Crystal record: V2CrO3F3 (P21)

The starting structure is that of VOF (P21), with the V on one of its sites replaced by Cr.

VASP relaxed the atoms and the lattice in PBE+U, with PBE PAW potentials (O, F, V_pv, Cr_pv), a 520 eV cutoff, Gaussian smearing of 0.05 eV, U = 3.25 eV on V d, U = 3.7 eV on Cr d and 5×5×3 k-points along the computed cell's own vectors. r2SCAN was run once at that geometry, with no U, from the same starting spins. Its potential for Cr has the 3p shell in the core. The spins are collinear and spin–orbit coupling is left out, so no moment has an orbital part. An atom's moment is the part within a sphere round it, so the atoms' moments needn't add up to the cell's. In a test, such moments on V to Ni lay typically 0.2 to 0.4 μB from measured ordered moments. In a test, a search of spin orders like the one below ended with antiparallel spins for three in four known antiferromagnets, and with parallel ones for seven in eight ferromagnets.

Computing times, on virtual CPUs of a shared Intel Xeon server
Method | k-points | Work | Runs | Total CPU time
PBE+U (VASP) | 5×5×3 | 1 cell of 18 atoms, relaxed | 4 | 3.8 h
r2SCAN (VASP) | 5×5×3 | 1 cell of 18 atoms, fixed geometry | 1 | 80 min
A total includes any relaxation, mostly from another method's geometry, and further runs for band edges, spin states, other properties or references, whose cells and meshes can differ.

The PBE+U formation energy is against the pure elements, each relaxed by the same method but with no U on V or Cr. It includes the fitted corrections of Wang et al. (2021) that the Materials Project uses: −0.687 eV for each O, −0.462 eV for each F, −1.700 eV for each V and −1.999 eV for each Cr. In a test on known compounds, such values lay typically 0.05 eV per atom from measured enthalpies, and over 0.18 in one case of ten. It doesn't show whether the crystal is stable against other compounds.

The crystal is monoclinic (P21). Its 18-atom cell in JSON:
{"lattice_angstrom": [[4.6928, 0.0, 0.0258], [0.0, 4.7164, 0.0], [0.026, 0.0, 9.3346]], "species": ["O", "O", "O", "O", "O", "O", "F", "F", "F", "F", "F", "F", "V", "V", "V", "V", "Cr", "Cr"], "fractional": [[0.5573, 0.1835, 0.414], [0.5654, 0.192, 0.7533], [0.4346, 0.692, 0.2467], [0.4427, 0.6835, 0.586], [0.058, 0.3305, 0.9166], [0.942, 0.8305, 0.0834], [0.5438, 0.2126, 0.0777], [0.4562, 0.7126, 0.9223], [0.0415, 0.3097, 0.2454], [0.0584, 0.2768, 0.583], [0.9585, 0.8097, 0.7546], [0.9416, 0.7768, 0.417], [0.7242, 0.9744, 0.2462], [0.7107, 0.9878, 0.5844], [0.2758, 0.4744, 0.7538], [0.2893, 0.4878, 0.4156], [0.7769, 0.0325, 0.9172], [0.2231, 0.5325, 0.0828]]}

Spin moments in μB, in the same order of atoms:
PBE+U: −0.06 −0.06 −0.06 −0.06 −0.06 −0.06 0.00 0.00 0.00 0.00 0.00 0.00 1.96 1.95 1.96 1.95 2.98 2.98
r2SCAN: −0.09 −0.08 −0.08 −0.09 −0.05 −0.05 0.01 0.01 0.01 0.01 0.01 0.01 1.95 1.93 1.95 1.93 2.96 2.96

Property | Method and value
Net spin moment of the 18-atom cell | PBE+U gives 14.00 μB, r2SCAN gives 14.00 μB
Formation energy | PBE+U gives −2.763 eV/atom
Volume | PBE+U gives 11.48 Å³ per atom

In PBE+U the state given has parallel spins, and a gap at the computed k-points. Its spins started with sizes of 3 μB on V and 4 μB on Cr. The crystal was first relaxed from a start with parallel spins, and two other patterns of signs were then tried at that geometry. The first state is the one given. The nearest other had antiparallel spins that don't cancel, with a net moment of 2.00 μB for this cell, and lay 46 meV per atom of Cr or V above it. An order that wasn't tried may lie lower. The relaxation kept the symmetry of the atoms and their starting spins. Any distortions of under 0.02 Å were then averaged out.